Relaxed structures: C2H8FN4O4P

A uniaxial stress strained C2H8FN4O4P along [001]. Positive strain is tensile. The atoms and the rest of the lattice relaxed, so that the only stress is the imposed one.

C2H8FN4O4P (Cc), -0.8% uniaxial strain along [001], relaxed in HSE06+D3 (VASP):
{"group": "Cc", "cell": {"a": 6.56, "b": 6.983, "c": 16.185, "beta": 97.38}, "sites": [["C", "4a", 0.1815, 0.473, 0.0112], ["C", "4a", 0.4355, 0.4368, 0.4219], ["F", "4a", 0.2495, 0.3786, 0.7238], ["H", "4a", 0.1046, 0.1679, 0.8388], ["H", "4a", 0.1161, 0.4112, 0.3957], ["H", "4a", 0.2228, 0.0445, 0.1932], ["H", "4a", 0.273, 0.358, 0.1241], ["H", "4a", 0.3393, 0.295, 0.3116], ["H", "4a", 0.3726, 0.0152, 0.9746], ["H", "4a", 0.4374, 0.0586, 0.5753], ["H", "4a", 0.4688, 0.4142, 0.0614], ["N", "4a", 0.2354, 0.4587, 0.4387], ["N", "4a", 0.3196, 0.4098, 0.0713], ["N", "4a", 0.4582, 0.3445, 0.3518], ["N", "4a", 0.4849, 0.0274, 0.5198], ["O", "4a", 0.0832, 0.0024, 0.9701], ["O", "4a", 0.1066, 0.2216, 0.2138], ["O", "4a", 0.3113, 0.0613, 0.6737], ["O", "4a", 0.403, 0.1466, 0.8264], ["P", "4a", 0.4087, 0.21, 0.7394]]}

C2H8FN4O4P (Cc), -0.8% uniaxial strain along [001], relaxed in rVV10 (our DFT code):
{"group": "Cc", "cell": {"a": 6.641, "b": 7.017, "c": 16.112, "beta": 97.88}, "sites": [["C", "4a", 0.1834, 0.4695, 0.0115], ["C", "4a", 0.4387, 0.4367, 0.4224], ["F", "4a", 0.2492, 0.39, 0.7246], ["H", "4a", 0.1062, 0.1714, 0.8386], ["H", "4a", 0.1193, 0.4103, 0.3951], ["H", "4a", 0.2172, 0.0371, 0.1912], ["H", "4a", 0.2713, 0.3524, 0.1261], ["H", "4a", 0.3404, 0.2926, 0.3106], ["H", "4a", 0.3756, 0.0141, 0.9724], ["H", "4a", 0.4368, 0.0626, 0.5744], ["H", "4a", 0.4699, 0.4084, 0.0646], ["N", "4a", 0.2383, 0.4599, 0.4386], ["N", "4a", 0.3203, 0.404, 0.0731], ["N", "4a", 0.4602, 0.3406, 0.3519], ["N", "4a", 0.4863, 0.0315, 0.5186], ["O", "4a", 0.0862, 0.0009, 0.9714], ["O", "4a", 0.1068, 0.2203, 0.2143], ["O", "4a", 0.3019, 0.0698, 0.6701], ["O", "4a", 0.3977, 0.1463, 0.8276], ["P", "4a", 0.406, 0.2147, 0.7395]]}

C2H8FN4O4P (Cc), -0.8% uniaxial strain along [001], relaxed in r2SCAN+D3(BJ) (our DFT code):
{"group": "Cc", "cell": {"a": 6.62, "b": 6.929, "c": 15.942, "beta": 98.12}, "sites": [["C", "4a", 0.1852, 0.4692, 0.0113], ["C", "4a", 0.4394, 0.4375, 0.4226], ["F", "4a", 0.2451, 0.3852, 0.7252], ["H", "4a", 0.1047, 0.1723, 0.8387], ["H", "4a", 0.1212, 0.4106, 0.3946], ["H", "4a", 0.2144, 0.0387, 0.1916], ["H", "4a", 0.2721, 0.3516, 0.1262], ["H", "4a", 0.34, 0.2912, 0.3111], ["H", "4a", 0.3805, 0.0157, 0.9712], ["H", "4a", 0.4392, 0.0633, 0.5736], ["H", "4a", 0.47, 0.4076, 0.065], ["N", "4a", 0.2398, 0.4604, 0.4384], ["N", "4a", 0.3212, 0.4038, 0.0734], ["N", "4a", 0.4598, 0.3419, 0.3516], ["N", "4a", 0.4889, 0.0312, 0.518], ["O", "4a", 0.086, 0.0004, 0.9717], ["O", "4a", 0.0997, 0.2181, 0.2137], ["O", "4a", 0.3021, 0.0664, 0.6711], ["O", "4a", 0.3995, 0.1458, 0.8279], ["P", "4a", 0.4029, 0.2138, 0.7395]]}

C2H8FN4O4P (Cc), -1.6% uniaxial strain along [001], relaxed in HSE06+D3 (VASP):
{"group": "Cc", "cell": {"a": 6.57, "b": 6.996, "c": 16.054, "beta": 97.54}, "sites": [["C", "4a", 0.1824, 0.4723, 0.0112], ["C", "4a", 0.4364, 0.4343, 0.4221], ["F", "4a", 0.2475, 0.3824, 0.724], ["H", "4a", 0.105, 0.1728, 0.839], ["H", "4a", 0.1173, 0.4073, 0.3957], ["H", "4a", 0.2207, 0.0394, 0.1928], ["H", "4a", 0.2731, 0.3522, 0.124], ["H", "4a", 0.3398, 0.2901, 0.3115], ["H", "4a", 0.3743, 0.0168, 0.9742], ["H", "4a", 0.438, 0.0611, 0.5752], ["H", "4a", 0.4691, 0.411, 0.0616], ["N", "4a", 0.2365, 0.4564, 0.4388], ["N", "4a", 0.3201, 0.406, 0.0713], ["N", "4a", 0.4587, 0.3403, 0.3519], ["N", "4a", 0.486, 0.0278, 0.5195], ["O", "4a", 0.0839, 0.0039, 0.9705], ["O", "4a", 0.1042, 0.2169, 0.2135], ["O", "4a", 0.3092, 0.066, 0.6733], ["O", "4a", 0.4026, 0.1506, 0.8271], ["P", "4a", 0.4071, 0.2145, 0.7394]]}

C2H8FN4O4P (Cc), -1.6% uniaxial strain along [001], relaxed in rVV10 (our DFT code):
{"group": "Cc", "cell": {"a": 6.644, "b": 7.045, "c": 15.982, "beta": 98.23}, "sites": [["C", "4a", 0.1852, 0.4692, 0.0116], ["C", "4a", 0.4391, 0.4337, 0.4225], ["F", "4a", 0.2457, 0.3941, 0.7236], ["H", "4a", 0.1052, 0.1767, 0.8386], ["H", "4a", 0.1194, 0.4051, 0.3956], ["H", "4a", 0.215, 0.0317, 0.1911], ["H", "4a", 0.2742, 0.346, 0.1259], ["H", "4a", 0.3389, 0.2876, 0.3103], ["H", "4a", 0.3772, 0.017, 0.9729], ["H", "4a", 0.4396, 0.0646, 0.5751], ["H", "4a", 0.4721, 0.4044, 0.0644], ["N", "4a", 0.239, 0.4569, 0.4388], ["N", "4a", 0.3226, 0.3994, 0.0728], ["N", "4a", 0.4594, 0.3364, 0.3517], ["N", "4a", 0.4884, 0.0305, 0.5192], ["O", "4a", 0.0872, 0.0029, 0.9715], ["O", "4a", 0.1038, 0.2149, 0.2137], ["O", "4a", 0.2994, 0.0746, 0.6697], ["O", "4a", 0.3966, 0.1535, 0.8283], ["P", "4a", 0.4037, 0.2203, 0.7393]]}

C2H8FN4O4P (Cc), -1.6% uniaxial strain along [001], relaxed in r2SCAN+D3(BJ) (our DFT code):
{"group": "Cc", "cell": {"a": 6.622, "b": 6.953, "c": 15.814, "beta": 98.45}, "sites": [["C", "4a", 0.187, 0.4688, 0.0115], ["C", "4a", 0.4399, 0.4344, 0.4227], ["F", "4a", 0.242, 0.3895, 0.7245], ["H", "4a", 0.1038, 0.1779, 0.8386], ["H", "4a", 0.1214, 0.4057, 0.395], ["H", "4a", 0.2119, 0.0334, 0.1913], ["H", "4a", 0.2751, 0.3453, 0.126], ["H", "4a", 0.3386, 0.2861, 0.3109], ["H", "4a", 0.3819, 0.0179, 0.9717], ["H", "4a", 0.4419, 0.0658, 0.5741], ["H", "4a", 0.4723, 0.404, 0.0648], ["N", "4a", 0.2406, 0.4575, 0.4385], ["N", "4a", 0.3236, 0.3995, 0.0732], ["N", "4a", 0.4591, 0.3374, 0.3514], ["N", "4a", 0.491, 0.0308, 0.5185], ["O", "4a", 0.0871, 0.0026, 0.9718], ["O", "4a", 0.0968, 0.2131, 0.2132], ["O", "4a", 0.2991, 0.0713, 0.6707], ["O", "4a", 0.3982, 0.1522, 0.8286], ["P", "4a", 0.4005, 0.2191, 0.7394]]}

C2H8FN4O4P (Cc), -2.4% uniaxial strain along [001], relaxed in HSE06+D3 (VASP):
{"group": "Cc", "cell": {"a": 6.582, "b": 7.021, "c": 15.924, "beta": 97.68}, "sites": [["C", "4a", 0.1829, 0.4721, 0.0112], ["C", "4a", 0.4369, 0.4316, 0.4224], ["F", "4a", 0.2459, 0.3853, 0.7235], ["H", "4a", 0.1053, 0.1773, 0.8392], ["H", "4a", 0.1183, 0.4028, 0.3959], ["H", "4a", 0.2201, 0.035, 0.1929], ["H", "4a", 0.2725, 0.3462, 0.1237], ["H", "4a", 0.3403, 0.2863, 0.3112], ["H", "4a", 0.3758, 0.0193, 0.9739], ["H", "4a", 0.4383, 0.0627, 0.5751], ["H", "4a", 0.4687, 0.4078, 0.0616], ["N", "4a", 0.2373, 0.4537, 0.4389], ["N", "4a", 0.3198, 0.4021, 0.0711], ["N", "4a", 0.4592, 0.3369, 0.3518], ["N", "4a", 0.4868, 0.0273, 0.5194], ["O", "4a", 0.0841, 0.006, 0.971], ["O", "4a", 0.1025, 0.2126, 0.2131], ["O", "4a", 0.3086, 0.0696, 0.6732], ["O", "4a", 0.4023, 0.1563, 0.8281], ["P", "4a", 0.4061, 0.2188, 0.7394]]}

C2H8FN4O4P (Cc), -2.4% uniaxial strain along [001], relaxed in rVV10 (our DFT code):
{"group": "Cc", "cell": {"a": 6.657, "b": 7.06, "c": 15.853, "beta": 98.31}, "sites": [["C", "4a", 0.1855, 0.469, 0.0116], ["C", "4a", 0.44, 0.4318, 0.4227], ["F", "4a", 0.2443, 0.3966, 0.7239], ["H", "4a", 0.1061, 0.1805, 0.8388], ["H", "4a", 0.121, 0.4017, 0.3955], ["H", "4a", 0.2137, 0.0278, 0.1908], ["H", "4a", 0.2728, 0.3415, 0.1258], ["H", "4a", 0.3402, 0.2839, 0.3102], ["H", "4a", 0.3787, 0.0189, 0.9723], ["H", "4a", 0.4393, 0.0659, 0.5748], ["H", "4a", 0.4714, 0.4017, 0.0647], ["N", "4a", 0.2401, 0.4549, 0.4388], ["N", "4a", 0.3219, 0.3966, 0.0729], ["N", "4a", 0.4605, 0.3334, 0.3517], ["N", "4a", 0.489, 0.0301, 0.5188], ["O", "4a", 0.0876, 0.004, 0.972], ["O", "4a", 0.102, 0.2113, 0.2134], ["O", "4a", 0.2982, 0.078, 0.6694], ["O", "4a", 0.3967, 0.1567, 0.8292], ["P", "4a", 0.4027, 0.2236, 0.7394]]}

C2H8FN4O4P (Cc), -2.4% uniaxial strain along [001], relaxed in r2SCAN+D3(BJ) (our DFT code):
{"group": "Cc", "cell": {"a": 6.636, "b": 6.97, "c": 15.686, "beta": 98.5}, "sites": [["C", "4a", 0.1872, 0.4689, 0.0114], ["C", "4a", 0.4406, 0.4323, 0.4229], ["F", "4a", 0.2408, 0.392, 0.7245], ["H", "4a", 0.1047, 0.1816, 0.8388], ["H", "4a", 0.1228, 0.4016, 0.3951], ["H", "4a", 0.211, 0.0294, 0.1912], ["H", "4a", 0.2736, 0.3405, 0.1258], ["H", "4a", 0.34, 0.2823, 0.3107], ["H", "4a", 0.3836, 0.0207, 0.9712], ["H", "4a", 0.4415, 0.0667, 0.5739], ["H", "4a", 0.4712, 0.401, 0.065], ["N", "4a", 0.2416, 0.455, 0.4386], ["N", "4a", 0.3227, 0.3964, 0.0731], ["N", "4a", 0.4601, 0.3345, 0.3513], ["N", "4a", 0.4915, 0.0297, 0.5182], ["O", "4a", 0.0872, 0.0038, 0.9723], ["O", "4a", 0.0951, 0.2094, 0.2128], ["O", "4a", 0.2984, 0.0746, 0.6705], ["O", "4a", 0.3983, 0.1562, 0.8296], ["P", "4a", 0.3998, 0.2227, 0.7395]]}

C2H8FN4O4P (Cc), -2.4% uniaxial strain along [001], other dimensions held, relaxed in HSE06+D3 (VASP):
{"group": "Cc", "cell": {"a": 6.552, "b": 6.972, "c": 15.926, "beta": 96.93}, "sites": [["C", "4a", 0.181, 0.4746, 0.0111], ["C", "4a", 0.4373, 0.426, 0.4222], ["F", "4a", 0.2492, 0.3949, 0.7261], ["H", "4a", 0.1084, 0.1854, 0.8394], ["H", "4a", 0.1182, 0.398, 0.3962], ["H", "4a", 0.2203, 0.0284, 0.1926], ["H", "4a", 0.2691, 0.3455, 0.1227], ["H", "4a", 0.3431, 0.277, 0.3121], ["H", "4a", 0.3731, 0.0214, 0.9745], ["H", "4a", 0.4345, 0.0643, 0.575], ["H", "4a", 0.4671, 0.4097, 0.0605], ["N", "4a", 0.2368, 0.4489, 0.439], ["N", "4a", 0.3175, 0.4038, 0.0705], ["N", "4a", 0.4614, 0.329, 0.3522], ["N", "4a", 0.484, 0.0259, 0.5196], ["O", "4a", 0.0841, 0.01, 0.9702], ["O", "4a", 0.1055, 0.2057, 0.2125], ["O", "4a", 0.3084, 0.0788, 0.6729], ["O", "4a", 0.4046, 0.1597, 0.8278], ["P", "4a", 0.4082, 0.2256, 0.7396]]}

C2H8FN4O4P (Cc), -2.4% uniaxial strain along [001], other dimensions held, relaxed in rVV10 (our DFT code):
{"group": "Cc", "cell": {"a": 6.621, "b": 7.005, "c": 15.853, "beta": 97.78}, "sites": [["C", "4a", 0.1852, 0.4689, 0.0116], ["C", "4a", 0.44, 0.4284, 0.4222], ["F", "4a", 0.2458, 0.406, 0.7259], ["H", "4a", 0.1074, 0.1873, 0.8387], ["H", "4a", 0.12, 0.399, 0.3961], ["H", "4a", 0.2121, 0.0216, 0.1904], ["H", "4a", 0.2735, 0.3381, 0.125], ["H", "4a", 0.3406, 0.2759, 0.311], ["H", "4a", 0.3768, 0.0184, 0.9737], ["H", "4a", 0.4384, 0.0698, 0.5756], ["H", "4a", 0.4724, 0.4004, 0.0632], ["N", "4a", 0.2396, 0.4527, 0.4389], ["N", "4a", 0.3225, 0.3953, 0.0721], ["N", "4a", 0.461, 0.3268, 0.352], ["N", "4a", 0.4881, 0.0311, 0.5197], ["O", "4a", 0.0882, 0.0054, 0.9706], ["O", "4a", 0.1036, 0.2049, 0.2128], ["O", "4a", 0.2959, 0.0868, 0.6689], ["O", "4a", 0.3975, 0.16, 0.8288], ["P", "4a", 0.4031, 0.2301, 0.7394]]}

C2H8FN4O4P (Cc), -2.4% uniaxial strain along [001], other dimensions held, relaxed in r2SCAN+D3(BJ) (our DFT code):
{"group": "Cc", "cell": {"a": 6.603, "b": 6.915, "c": 15.686, "beta": 98.11}, "sites": [["C", "4a", 0.1869, 0.4696, 0.0115], ["C", "4a", 0.4409, 0.4292, 0.4225], ["F", "4a", 0.2411, 0.4003, 0.7259], ["H", "4a", 0.1063, 0.187, 0.8387], ["H", "4a", 0.1221, 0.3984, 0.3956], ["H", "4a", 0.2097, 0.0242, 0.1908], ["H", "4a", 0.274, 0.338, 0.1252], ["H", "4a", 0.3406, 0.2753, 0.3113], ["H", "4a", 0.3818, 0.0212, 0.9723], ["H", "4a", 0.4405, 0.0688, 0.5746], ["H", "4a", 0.4721, 0.4001, 0.0638], ["N", "4a", 0.2412, 0.4524, 0.4387], ["N", "4a", 0.3232, 0.3959, 0.0726], ["N", "4a", 0.4609, 0.329, 0.3514], ["N", "4a", 0.4906, 0.0294, 0.519], ["O", "4a", 0.0879, 0.0051, 0.9712], ["O", "4a", 0.0965, 0.2029, 0.2126], ["O", "4a", 0.2972, 0.082, 0.67], ["O", "4a", 0.3984, 0.1599, 0.8293], ["P", "4a", 0.3998, 0.2288, 0.7395]]}
